Monoclinic HgN6 from first principles

This crystal was modelled from ZnN6 (P21/c) by replacing Zn by Hg.

The geometry is from rev-vdW-DF2 (VASP, 520 eV cutoff) under symmetry constraints. Single-point runs followed with the hybrid HSE06+D3(BJ) (VASP). Values from the machine-learned potential PET-OMat-S+D3(BJ) follow a separate relaxation.

Computing times, on virtual CPUs of a shared Intel Xeon server
Method | k-points | One run
rev-vdW-DF2 (VASP) | 6×1×3 | 4.1 min on 8 CPUs
r2SCAN+D3(BJ) (VASP) | 6×1×3 | 5.6 min on 8 CPUs
OFR2 (VASP) | 6×1×3 | 3.6 min on 8 CPUs
HSE06+D3(BJ) (VASP) | 4×1×2 | 9.8 min on 16 CPUs
PET-OMat-S+D3(BJ) | n/a | under 1 s on 1 CPU
One run is the wall time to compute the 28-atom cell from scratch, at fixed geometry with those k-points, plus any analysis of its bands, orbitals and charges, which differs between methods.

An atom moved by 0.9 Å as the cell relaxed, so its bonds may not be those that it was built with. Spin-orbit coupling is left out of the properties listed below, though the crystal holds Hg.

data_HgN6
_symmetry_space_group_name_H-M 'P21/c'
_symmetry_Int_Tables_number 14
_cell_length_a 3.83
_cell_length_b 16.458
_cell_length_c 7.936
_cell_angle_alpha 90
_cell_angle_beta 112.91
_cell_angle_gamma 90
loop_
_atom_site_label
_atom_site_fract_x
_atom_site_fract_y
_atom_site_fract_z
N1 0.2795 0.9692 0.1702
N2 0.2316 0.7696 0.1082
N3 0.6699 0.2127 0.3009
N4 0.3544 0.3935 0.0651
N5 0.5422 0.1538 0.2011
N6 0.5394 0.432 0.1901
Hg1 0.0524 0.573 0.3212

Band gap (eV): rev-vdW-DF2 gives 2.25, HSE06+D3(BJ) gives 3.43
Formation energy (eV/atom): rev-vdW-DF2 gives 0.653, PET-OMat-S+D3(BJ) gives 0.540
Volume per atom (Å³): rev-vdW-DF2 gives 16.46, PET-OMat-S+D3(BJ) gives 17.10
Harmonic-mean hole mass (m_e): rev-vdW-DF2 gives 2.45

In rev-vdW-DF2 the gap is nearly direct; the valence edge is mainly N p; the conduction edge is mainly N p and Hg s.

At 0 K, PET-OMat-S+D3(BJ) finds a vibration that is very soft or unstable. In rev-vdW-DF2 it is unstable against its elements.